Crystal record: Mg10GaBi (C2)

The starting structure is that of Au5Sn (R32), with Sn replaced by equal parts of Ga and Bi and Au replaced by Mg in one ordered arrangement.

Method
Structure relaxed by PBE in the program GPAW. Relaxed separately: the machine-learned potential SevenNet-0 and PBE+D3(BJ) (VASP).

Computing times, on virtual CPUs of a shared server
Method | k-points | One run
PBE (GPAW) | 6×6×3 | 2.2 min on 6 CPUs
PBE+D3(BJ) (VASP) | 6×6×3 | not given
SCAN (VASP) | 6×6×3 | not given
SevenNet-0 | n/a | under 1 s on 1 CPU
One run is the wall time to compute the 12-atom cell from scratch, at fixed geometry with those k-points, plus any analysis of its bands, orbitals and charges, which differs between methods.

The density of states is a broadened average over interpolated bands, and can be 20% or more from the value at the Fermi level itself. A review of the runs doubts the density of states from PBE (GPAW), PBE+D3(BJ) (VASP) and SCAN (VASP), as the k-mesh, or the interpolation on it, may be too coarse.

Properties
Method | Formation energy (eV/atom) | Volume per atom (Å³) | Bulk modulus (GPa) | Density of states within 0.4 eV of E_F (states/eV per atom)
PBE | −0.037 | 22.98 | n/a | 0.43
SevenNet-0 | −0.037 | 22.99 | 37 | n/a
PBE+D3(BJ) | −0.046 | 21.74 | n/a | 0.42

It has no band gap in PBE.

Stability
At 0 K, SevenNet-0 finds no imaginary vibration in a supercell of 48 atoms.

Structure
Monoclinic, C2 (No. 5), with a = 10.830 Å, b = 5.493 Å, c = 9.672 Å, β = 106.6°
Mg 4c (0.0010, 0.000, 0.323), 4c (0.2430, 0.835, 0.243), 4c (0.2503, 0.338, 0.415), 4c (0.2504, 0.329, 0.081), 4c (0.0031, 0.498, 0.843)
Ga 2a (0, 0.999, 0)
Bi 2b (0, 0.499, 1/2)